Relaxed structures: SiC

One point defect at a time was put into SiC: C vacancy (site 1 of 5); Si-on-C antisite (site 3 of 5). The perfect cell has 40 atoms. Its lattice was held, and the atoms relaxed.

A neutral C vacancy (site 1 of 5) in SiC (R3m), 40-atom cell, relaxed in LDA (VASP):
{"group": "R3m", "cell": {"a": 6.133, "c": 37.63}, "sites": [["C", "3a", 0, 0, 0.4002], ["C", "3a", 0, 0, 0.6002], ["C", "3a", 0, 0, 0.8664], ["C", "3a", 0, 0, 0.9999], ["C", "9b", 0.0002, 0.5001, 0.0001], ["C", "9b", 0.0005, 0.5002, 0.8663], ["C", "9b", 0.1667, 0.3334, 0.9333], ["C", "9b", 0.1671, 0.3343, 0.7339], ["C", "9b", 0.1686, 0.3372, 0.4661], ["Si", "3a", 0, 0, 0.0859], ["Si", "3a", 0, 0, 0.35], ["Si", "3a", 0, 0, 0.5498], ["Si", "3a", 0, 0, 0.8165], ["Si", "3a", 0, 0, 0.9499], ["Si", "9b", 0.0001, 0.5, 0.9501], ["Si", "9b", 0.0001, 0.5, 0.5498], ["Si", "9b", 0.1671, 0.3341, 0.4164], ["Si", "9b", 0.1671, 0.3343, 0.6836], ["Si", "9b", 0.1715, 0.3429, 0.1496]]}

A neutral Si-on-C antisite (site 3 of 5) in SiC (R3m), 40-atom cell, relaxed in LDA (VASP):
{"group": "R3m", "cell": {"a": 6.133, "c": 37.63}, "sites": [["C", "3a", 0, 0, 0.3672], ["C", "3a", 0, 0, 0.4999], ["C", "3a", 0, 0, 0.6313], ["C", "3a", 0, 0, 0.9024], ["C", "9b", 0.0006, 0.5003, 0.9001], ["C", "9b", 0.0072, 0.5036, 0.5022], ["C", "9b", 0.0084, 0.5042, 0.3643], ["C", "9b", 0.1669, 0.3337, 0.4333], ["C", "9b", 0.1677, 0.3354, 0.9667], ["Si", "3a", 0, 0, 0.0418], ["Si", "3a", 0, 0, 0.0989], ["Si", "3a", 0, 0, 0.3171], ["Si", "3a", 0, 0, 0.4498], ["Si", "3a", 0, 0, 0.5824], ["Si", "3a", 0, 0, 0.8535], ["Si", "9b", 0.0049, 0.5025, 0.3151], ["Si", "9b", 0.0334, 0.5167, 0.453], ["Si", "9b", 0.1668, 0.3337, 0.1837], ["Si", "9b", 0.1677, 0.3355, 0.9171], ["Si", "9b", 0.1678, 0.3355, 0.383]]}
